Relaxed structures: Lu2MoO6

In Lu2MoO6, every Lu atom was replaced by Sc, Y or Bi. Each began in the structure of Lu2MoO6, and the atoms and the lattice relaxed within its symmetry.

Lu2MoO6 (I-42m), relaxed in PBEsol (our DFT code):
{"group": "I-42m", "cell": {"a": 3.992, "c": 15.06}, "sites": [["Lu", "4e", 0, 0, 0.3143], ["Mo", "2a", 0, 0, 0], ["O", "4d", 0, 0.5, 0.25], ["O", "8i", 0.2469, 0.2469, 0.072]]}

Lu2MoO6 (I-42m), relaxed in r2SCAN (our DFT code):
{"group": "I-42m", "cell": {"a": 4.007, "c": 15.108}, "sites": [["Lu", "4e", 0, 0, 0.3144], ["Mo", "2a", 0, 0, 0], ["O", "4d", 0, 0.5, 0.25], ["O", "8i", 0.2458, 0.2458, 0.0718]]}

Lu2MoO6 (I-42m), relaxed in TM (VASP):
{"group": "I-42m", "cell": {"a": 4.018, "c": 15.154}, "sites": [["Lu", "4e", 0, 0, 0.3153], ["Mo", "2a", 0, 0, 0], ["O", "4d", 0, 0.5, 0.25], ["O", "8i", 0.2472, 0.2472, 0.0715]]}

Sc2MoO6 (I-42m), relaxed in HSE06 (our DFT code):
{"group": "I-42m", "cell": {"a": 3.866, "c": 14.553}, "sites": [["Mo", "2a", 0, 0, 0], ["O", "4d", 0, 0.5, 0.25], ["O", "8i", 0.249, 0.249, 0.5749], ["Sc", "4e", 0, 0, 0.3113]]}

Sc2MoO6 (I-42m), relaxed in r2SCAN (our DFT code):
{"group": "I-42m", "cell": {"a": 3.869, "c": 14.576}, "sites": [["Mo", "2a", 0, 0, 0], ["O", "4d", 0, 0.5, 0.25], ["O", "8i", 0.247, 0.247, 0.5752], ["Sc", "4e", 0, 0, 0.3112]]}

Sc2MoO6 (I-42m), relaxed in TM (VASP):
{"group": "I-42m", "cell": {"a": 3.883, "c": 14.615}, "sites": [["Mo", "2a", 0, 0, 0], ["O", "4d", 0, 0.5, 0.25], ["O", "8i", 0.2458, 0.2458, 0.575], ["Sc", "4e", 0, 0, 0.3113]]}

Y2MoO6 (I-42m), relaxed in PBEsol (our DFT code):
{"group": "I-42m", "cell": {"a": 4.054, "c": 15.315}, "sites": [["Mo", "2a", 0, 0, 0], ["O", "4d", 0, 0.5, 0.25], ["O", "8i", 0.2434, 0.2434, 0.0707], ["Y", "4e", 0, 0, 0.3155]]}

Y2MoO6 (I-42m), relaxed in r2SCAN (our DFT code):
{"group": "I-42m", "cell": {"a": 4.077, "c": 15.38}, "sites": [["Mo", "2a", 0, 0, 0], ["O", "4d", 0, 0.5, 0.25], ["O", "8i", 0.2418, 0.2418, 0.0703], ["Y", "4e", 0, 0, 0.3157]]}

Y2MoO6 (I-42m), relaxed in TM (VASP):
{"group": "I-42m", "cell": {"a": 4.074, "c": 15.389}, "sites": [["Mo", "2a", 0, 0, 0], ["O", "4d", 0, 0.5, 0.25], ["O", "8i", 0.2438, 0.2438, 0.0705], ["Y", "4e", 0, 0, 0.3156]]}

Bi2MoO6 (I-42m), unstable to distortion according to a learned potential, relaxed in HSE06 (our DFT code):
{"group": "I-42m", "cell": {"a": 4.207, "c": 15.862}, "sites": [["Bi", "4e", 0, 0, 0.3192], ["Mo", "2a", 0, 0, 0], ["O", "4d", 0, 0.5, 0.25], ["O", "8i", 0.2327, 0.2327, 0.0676]]}

Bi2MoO6 (I-42m), unstable to distortion according to a learned potential, relaxed in r2SCAN (our DFT code):
{"group": "I-42m", "cell": {"a": 4.207, "c": 15.902}, "sites": [["Bi", "4e", 0, 0, 0.3195], ["Mo", "2a", 0, 0, 0], ["O", "4d", 0, 0.5, 0.25], ["O", "8i", 0.2348, 0.2348, 0.0677]]}

Bi2MoO6 (I-42m), unstable to distortion according to a learned potential, relaxed in TM (VASP):
{"group": "I-42m", "cell": {"a": 4.212, "c": 15.905}, "sites": [["Bi", "4e", 0, 0, 0.3196], ["Mo", "2a", 0, 0, 0], ["O", "4d", 0, 0.5, 0.25], ["O", "8i", 0.2365, 0.2365, 0.0678]]}

Y2MoO6 (I-42m), held on the lattice of Lu2MoO6, relaxed in HSE06 (our DFT code):
{"group": "I-42m", "cell": {"a": 4.02, "c": 15.127}, "sites": [["Mo", "2a", 0, 0, 0], ["O", "4d", 0, 0.5, 0.25], ["O", "8i", 0.2429, 0.2429, 0.0705], ["Y", "4e", 0, 0, 0.3156]]}

Y2MoO6 (I-42m), held on the lattice of Lu2MoO6, relaxed in PBEsol (our DFT code):
{"group": "I-42m", "cell": {"a": 3.992, "c": 15.06}, "sites": [["Mo", "2a", 0, 0, 0], ["O", "4d", 0, 0.5, 0.25], ["O", "8i", 0.247, 0.247, 0.0709], ["Y", "4e", 0, 0, 0.3154]]}

Y2MoO6 (I-42m), held on the lattice of Lu2MoO6, relaxed in r2SCAN (our DFT code):
{"group": "I-42m", "cell": {"a": 4.007, "c": 15.108}, "sites": [["Mo", "2a", 0, 0, 0], ["O", "4d", 0, 0.5, 0.25], ["O", "8i", 0.2457, 0.2457, 0.0706], ["Y", "4e", 0, 0, 0.3156]]}

Y2MoO6 (I-42m), held on the lattice of Lu2MoO6, relaxed in TM (VASP):
{"group": "I-42m", "cell": {"a": 4.019, "c": 15.154}, "sites": [["Mo", "2a", 0, 0, 0], ["O", "4d", 0, 0.5, 0.25], ["O", "8i", 0.247, 0.247, 0.0707], ["Y", "4e", 0, 0, 0.3155]]}
